Computed properties of ScHf2ZrN (Cmcm)

This crystal was derived from ScZr3N (Cmcm; itself made from Hf3AlN by substitution) by replacing 66.7% of the Zr by Hf in an ordered pattern.

Method
The geometry is from PBEsol (VASP, 520 eV cutoff) under symmetry constraints. Values from the machine-learned potential PET-OMat-S follow a separate relaxation.

Computing times, on virtual CPUs of a shared server
Method | k-points | One run
PBEsol (VASP) | 11×11×4 | 3 min on 8 CPUs
revTPSS (VASP) | 11×11×4 | 6 min on 16 CPUs
PET-OMat-S | n/a | under 1 s on 1 CPU
One run is the wall time to compute the 10-atom cell from scratch, at fixed geometry with those k-points, plus any analysis of its bands, orbitals and charges, which differs between methods.

The density of states is a broadened average over interpolated bands, and can be 20% or more from the value at the Fermi level itself. A review of the runs doubts the density of states, as the average over energy may be far from the value at the Fermi level itself, and can even change the other way.

Properties
Method | Formation energy (eV/atom) | Volume per atom (Å³) | Bulk modulus (GPa) | Density of states within 0.4 eV of E_F (states/eV per atom)
PBEsol | −0.823 | 18.14 | n/a | 0.67
PET-OMat-S | −0.731 | 18.75 | 109 | n/a

It has no band gap in PBEsol, and the states at the Fermi level are mainly Hf d, Zr d and Sc d.

Stability
At 0 K, PET-OMat-S finds no imaginary vibration in a supercell of 40 atoms. Its PBEsol energy of mixing from ScZr3N and ScHf3N in the Cmcm structure is −14 meV/atom.

Structure
data_ScHf2ZrN
_symmetry_space_group_name_H-M 'Cmcm'
_symmetry_Int_Tables_number 63
_cell_length_a 3.169
_cell_length_b 11.958
_cell_length_c 9.575
_cell_angle_alpha 90
_cell_angle_beta 90
_cell_angle_gamma 90
loop_
_atom_site_label
_atom_site_fract_x
_atom_site_fract_y
_atom_site_fract_z
N1 0 0 0
Sc1 0 0.25 0.75
Hf1 0 0.3764 0.0079
Zr1 0 0.01 0.25